Crystal record: TaMn4Al8 (I4/mmm)

TaMn4Al8 was modelled from HfMn4Al8 (I4/mmm; itself made from HfFe4Al8 by substitution) by replacing Hf by Ta.

We optimised the atoms and lattice with plane-wave PBE in GPAW, keeping the symmetry. We then ran r2SCAN (VASP) on the result. For comparison we relaxed it with the machine-learned potential MACE-MPA-0.

Computing times, on virtual CPUs of a shared server
Method | k-points | One run
PBE (GPAW) | 7×7×7 | 2.3 min on 4 CPUs
r2SCAN (VASP) | 7×7×7 | not given
MACE-MPA-0 | n/a | under 1 s on 1 CPU
One run is the wall time to compute the 13-atom cell from scratch, at fixed geometry with those k-points, plus any analysis of its bands, orbitals and charges, which differs between methods.

The density of states is a broadened average over interpolated bands, and can be 20% or more from the value at the Fermi level itself. The properties listed below are for a state with no moment on Mn. The formation energy's elemental references include antiferromagnetic fcc Mn.

Tetragonal, I4/mmm (No. 139), with a = 8.616 Å, c = 4.875 Å
Al 8i (0, 0.336, 0), 8j (0, 0.212, 1/2)
Mn 8f (1/4, 1/4, 1/4)
Ta 2a (0, 0, 0)

Property | Method and value
Formation energy (eV/atom) | PBE gives −0.241, MACE-MPA-0 gives −0.263
Volume per atom (Å³) | PBE gives 13.92, MACE-MPA-0 gives 14.04
Bulk modulus (GPa) | MACE-MPA-0 gives 110
Density of states within 0.4 eV of E_F (states/eV per atom) | PBE gives 0.72, r2SCAN gives 0.62

It has no band gap in PBE, and the states at the Fermi level are mainly Mn d.

At 0 K, MACE-MPA-0 finds no imaginary vibration at the zone centre.